Relaxed structures: TiNbN2

Films of TiNbN2 with (11-20) faces were cut to different thicknesses. Each has the bulk's composition, and bare surfaces. The in-plane lattice was held at the bulk's, and all atoms relaxed.

TiNbN2 (P-6m2), spin-polarized, relaxed in PBE (VASP):
{"group": "P-6m2", "cell": {"a": 2.937, "c": 5.579}, "sites": [["N", "2h", "1/3", "2/3", 0.2461], ["Nb", "1f", "2/3", "1/3", 0.5], ["Ti", "1e", "2/3", "1/3", 0]]}

The (11-20) surface of TiNbN2 (P-6m2), 4.4 Å film, relaxed in PBE (VASP):
12
Lattice="5.5793 0 0 0 5.0873 0 0 0 15.9372" pbc="T T F"
N 1.394 0.732 6.646
N 4.185 0.732 6.646
Nb 2.79 4.334 6.575
Ti 0 4.425 6.654
Ti 0 1.625 7.969
Nb 2.79 1.699 7.969
N 1.393 3.378 7.969
N 4.187 3.378 7.969
N 1.394 0.732 9.292
N 4.185 0.732 9.292
Ti 0 4.425 9.283
Nb 2.79 4.334 9.362

The (11-20) surface of TiNbN2 (P-6m2), 5.9 Å film, spin-polarized, relaxed in PBE (VASP):
16
Lattice="5.5793 0 0 0 5.0873 0 0 0 17.4058" pbc="T T F"
Nb 2.79 4.354 6.577
N 1.386 0.723 6.686
N 4.194 0.723 6.686
Ti 0 4.423 6.68
N 1.391 3.384 7.92
N 4.188 3.384 7.92
Ti 0 1.679 7.954
Nb 2.79 1.68 7.966
Nb 2.79 4.223 9.44
N 1.391 0.84 9.486
N 4.188 0.84 9.486
Ti 0 4.222 9.451
Ti 0 1.879 10.726
N 1.386 3.267 10.72
N 4.194 3.267 10.72
Nb 2.79 1.811 10.829

The (11-20) surface of TiNbN2 (P-6m2), 7.3 Å film, spin-polarized, relaxed in PBE (VASP):
20
Lattice="5.5793 0 0 0 5.0873 0 0 0 18.8744" pbc="T T F"
Nb 2.79 4.339 6.568
N 1.397 0.717 6.688
N 4.182 0.717 6.688
Ti 0 4.426 6.691
N 1.386 3.382 7.931
N 4.193 3.382 7.931
Ti 0 1.653 7.967
Nb 2.79 1.7 7.957
N 1.376 0.87 9.437
N 4.203 0.87 9.437
Nb 2.79 4.23 9.437
Ti 0 4.268 9.437
Ti 0 1.653 10.907
Nb 2.79 1.7 10.917
N 1.386 3.382 10.944
N 4.193 3.382 10.944
N 1.397 0.717 12.186
N 4.182 0.717 12.186
Ti 0 4.426 12.184
Nb 2.79 4.339 12.306

The (11-20) surface of TiNbN2 (P-6m2), 8.8 Å film, spin-polarized, relaxed in PBE (VASP):
24
Lattice="5.5793 0 0 0 5.0873 0 0 0 20.343" pbc="T T F"
Nb 2.79 4.359 6.562
N 1.392 0.717 6.696
N 4.187 0.717 6.696
Ti 0 4.412 6.691
N 1.39 3.378 7.918
N 4.189 3.378 7.918
Ti 0 1.659 7.964
Nb 2.79 1.69 7.964
N 1.378 0.863 9.448
N 4.201 0.863 9.448
Nb 2.79 4.24 9.436
Ti 0 4.248 9.461
Ti 0 1.704 10.882
Nb 2.79 1.697 10.907
N 1.378 3.407 10.895
N 4.201 3.407 10.895
N 1.39 0.834 12.425
N 4.189 0.834 12.425
Ti 0 4.203 12.379
Nb 2.79 4.234 12.379
N 1.392 3.261 13.647
N 4.187 3.261 13.647
Ti 0 1.868 13.652
Nb 2.79 1.815 13.781
